Crystal record: Gd2Rh5CoB2 (P4/mbm)

The starting structure is that of Sc2FeRh5B2 (P4/mbm), with Sc replaced by Gd, and Fe replaced by Co.

VASP relaxed the atoms and the lattice in PBE+U, with PBE PAW potentials (B, Co, Rh_pv, Gd), a 520 eV cutoff, Gaussian smearing of 0.1 eV, U = 6 eV on Gd f and 3×3×8 k-points along the computed cell's own vectors. The spins are collinear and spin–orbit coupling is left out, so no moment has an orbital part. An atom's moment is the part within a sphere round it, so the atoms' moments needn't add up to the cell's. In a test, such moments on V to Ni lay typically 0.2 to 0.4 μB from measured ordered moments. In a test, a search of spin orders like the one below ended with antiparallel spins for three in four known antiferromagnets, and with parallel ones for seven in eight ferromagnets.

Computing times, on virtual CPUs of a shared server
Method | k-points | Work | Runs | Total CPU time
PBE+U (VASP) | 3×3×8 | 1 cell of 20 atoms, relaxed | 5 | 19 h
A total includes any relaxation, mostly from another method's geometry, and further runs for band edges, spin states, other properties or references, whose cells and meshes can differ.

The PBE+U formation energy is against the pure elements, each relaxed by the same method, and has no fitted corrections. In a test on known compounds, such values lay typically 0.05 eV per atom from measured enthalpies, and over 0.18 in one case of ten. It doesn't show whether the crystal is stable against other compounds.

The crystal is tetragonal, P4/mbm (No. 127), with a = 9.533 Å, c = 3.193 Å. These and the sites are of the conventional cell, and the computed one has 20 atoms.

Element | Site | Position | Spin moment in PBE+U (μB)
B | 4g | 0.1232, 0.3768, 0 | 0.00
Co | 2a | 0, 0, 0 | −2.05
Rh | 8j | 0.0693, 0.2210, 1/2 | −0.19
Rh | 2c | 0, 1/2, 1/2 | −0.10
Gd | 4g | 0.3233, 0.1767, 0 | 6.91

Net spin moment of the 20-atom cell: PBE+U gives 23.27 μB
Formation energy: PBE+U gives −0.521 eV/atom
Volume: PBE+U gives 14.51 Å³ per atom

In PBE+U the state given has antiparallel spins that don't cancel, and no gap or one of under 0.1 eV. Its spins started with sizes of 2.5 μB on Co and 7 μB on Gd. The crystal was first relaxed from a start with the spin of Gd opposed to those of the 3d metals, and two other patterns of signs were then tried at that geometry. The first state is the one given. The nearest other had parallel spins, with a net moment of 28.56 μB for this cell, and lay 175 meV per atom of Co or Gd above it. An order that wasn't tried may lie lower. The relaxation kept the symmetry of the atoms and their starting spins. Any distortions of under 0.02 Å were then averaged out.